Relaxed structures: Cd3SnS2Te2

Hydrostatic pressure was applied to Cd3SnS2Te2. The atoms and the lattice relaxed at each pressure.

Cd3SnS2Te2 (P4/mmm), at 0.5 GPa, relaxed in r2SCAN:
{"group": "P4/mmm", "cell": {"a": 4.124, "c": 11.876}, "sites": [["Cd", "1b", 0, 0, 0.5], ["Cd", "2h", 0.5, 0.5, 0.2663], ["S", "1c", 0.5, 0.5, 0], ["S", "1d", 0.5, 0.5, 0.5], ["Sn", "1a", 0, 0, 0], ["Te", "2g", 0, 0, 0.2576]]}

Cd3SnS2Te2 (P4/mmm), at 0.5 GPa, relaxed in PBEsol:
{"group": "P4/mmm", "cell": {"a": 4.078, "c": 11.718}, "sites": [["Cd", "1b", 0, 0, 0.5], ["Cd", "2h", 0.5, 0.5, 0.2641], ["S", "1c", 0.5, 0.5, 0], ["S", "1d", 0.5, 0.5, 0.5], ["Sn", "1a", 0, 0, 0], ["Te", "2g", 0, 0, 0.2573]]}

Cd3SnS2Te2 (P4/mmm), at 1 GPa, relaxed in r2SCAN:
{"group": "P4/mmm", "cell": {"a": 4.115, "c": 11.834}, "sites": [["Cd", "1b", 0, 0, 0.5], ["Cd", "2h", 0.5, 0.5, 0.2655], ["S", "1c", 0.5, 0.5, 0], ["S", "1d", 0.5, 0.5, 0.5], ["Sn", "1a", 0, 0, 0], ["Te", "2g", 0, 0, 0.2574]]}

Cd3SnS2Te2 (P4/mmm), at 1 GPa, relaxed in PBEsol:
{"group": "P4/mmm", "cell": {"a": 4.068, "c": 11.681}, "sites": [["Cd", "1b", 0, 0, 0.5], ["Cd", "2h", 0.5, 0.5, 0.2634], ["S", "1c", 0.5, 0.5, 0], ["S", "1d", 0.5, 0.5, 0.5], ["Sn", "1a", 0, 0, 0], ["Te", "2g", 0, 0, 0.2572]]}

Cd3SnS2Te2 (P4/mmm), at 2 GPa, relaxed in r2SCAN:
{"group": "P4/mmm", "cell": {"a": 4.096, "c": 11.76}, "sites": [["Cd", "1b", 0, 0, 0.5], ["Cd", "2h", 0.5, 0.5, 0.264], ["S", "1c", 0.5, 0.5, 0], ["S", "1d", 0.5, 0.5, 0.5], ["Sn", "1a", 0, 0, 0], ["Te", "2g", 0, 0, 0.2572]]}

Cd3SnS2Te2 (P4/mmm), at 2 GPa, relaxed in PBEsol:
{"group": "P4/mmm", "cell": {"a": 4.049, "c": 11.613}, "sites": [["Cd", "1b", 0, 0, 0.5], ["Cd", "2h", 0.5, 0.5, 0.2621], ["S", "1c", 0.5, 0.5, 0], ["S", "1d", 0.5, 0.5, 0.5], ["Sn", "1a", 0, 0, 0], ["Te", "2g", 0, 0, 0.257]]}
